Relaxed structures: MoSeTe

The Se and Te atoms of MoSeTe were arranged in different patterns on the sites that they share. All patterns used one cell of 12 atoms with 8 of these sites, and the atoms and the lattice relaxed.

MoSeTe (C2/m), relaxed in rev-vdW-DF2 (VASP):
{"group": "C2/m", "cell": {"a": 27.872, "b": 3.42, "c": 5.907, "beta": 100.85}, "sites": [["Mo", "4i", 0.1245, 0.5, 0.9489], ["Mo", "4i", 0.125, 0, 0.4694], ["Se", "4i", 0.0639, 0, 0.7387], ["Se", "4i", 0.1855, 0, 0.849], ["Te", "4i", 0.0577, 0.5, 0.233], ["Te", "4i", 0.1917, 0.5, 0.3492]]}

MoSeTe (Imm2), Imm2 order with 55% unlike pairs, relaxed in rev-vdW-DF2 (VASP):
{"group": "Imm2", "cell": {"a": 3.417, "b": 27.578, "c": 5.903}, "sites": [["Mo", "2a", 0, 0, 0.6689], ["Mo", "2b", 0, 0.5, 0.6902], ["Mo", "4d", 0, 0.2501, 0.3127], ["Se", "4d", 0, 0.0605, 0.3442], ["Se", "4d", 0, 0.3086, 0.6462], ["Te", "4d", 0, 0.1817, 0.6452], ["Te", "4d", 0, 0.4336, 0.3485]]}
